Zr3TaSi4C8 (P1)

Zr3TaSi4C8 was built from TaSiC2 (Cm; itself made from SiC by substitution) by replacing 75% of the Ta by Zr in an ordered pattern.

r2SCAN: meta-GGA DFT (VASP), gave the structure
PBEsol: plane-wave DFT (VASP), relaxed for itself
SevenNet-l3i5: machine-learned potential, relaxed for itself

Computing times, on virtual CPUs of a shared Intel Xeon server
Method | k-points | One run
r2SCAN (VASP) | 6×6×5 | not given
r2SCAN (GPAW) | 6×6×5 | 22 min on 8 CPUs
PBEsol (VASP) | 6×6×5 | not given
SevenNet-l3i5 | n/a | 1.4 s on 1 CPU
One run is the wall time to compute the 16-atom cell from scratch, at fixed geometry with those k-points, plus any analysis of its bands, orbitals and charges, which differs between methods.

The formation energy's elemental references include diamond-cubic C. The density of states is a broadened average over interpolated bands, and can be 20% or more from the value at the Fermi level itself.

The crystal is triclinic (P1). Its primitive cell in POSCAR format:
Zr3TaSi4C8
1.0
5.7687 1.6582 -0.5061
2.8212 1.6587 5.0155
0.0011 -6.6366 0
C Si Zr Ta
8 4 3 1
Direct
0.8362 0.0802 0.2302
0.8375 0.081 0.7283
0.4113 0.0091 0.8541
0.3949 0.0254 0.3564
0.247 0.6491 0.9748
0.2304 0.646 0.4692
0.8195 0.5635 0.1059
0.8144 0.5636 0.5838
0.6084 0.904 0.1283
0.6112 0.9059 0.6291
0.1806 0.8341 0.2524
0.1856 0.8296 0.7555
0.6215 0.3061 0.983
0.6174 0.3053 0.4794
0.046 0.3924 0.8586
0.0382 0.4047 0.361

Formation energy (eV/atom): r2SCAN gives −0.170, PBEsol gives −0.059, SevenNet-l3i5 gives −0.138
Volume per atom (Å³): r2SCAN gives 12.59, PBEsol gives 12.40, SevenNet-l3i5 gives 12.88
Density of states within 0.4 eV of E_F (states/eV per atom): r2SCAN gives 0.18, PBEsol gives 0.19

It has no band gap in r2SCAN, and the states at the Fermi level are mainly Zr d and Ta d.

At 0 K, SevenNet-l3i5 finds no imaginary vibration at the zone centre. Its r2SCAN energy of mixing from TaSiC2 and ZrSiC2 in the Cm structure is −9 meV/atom.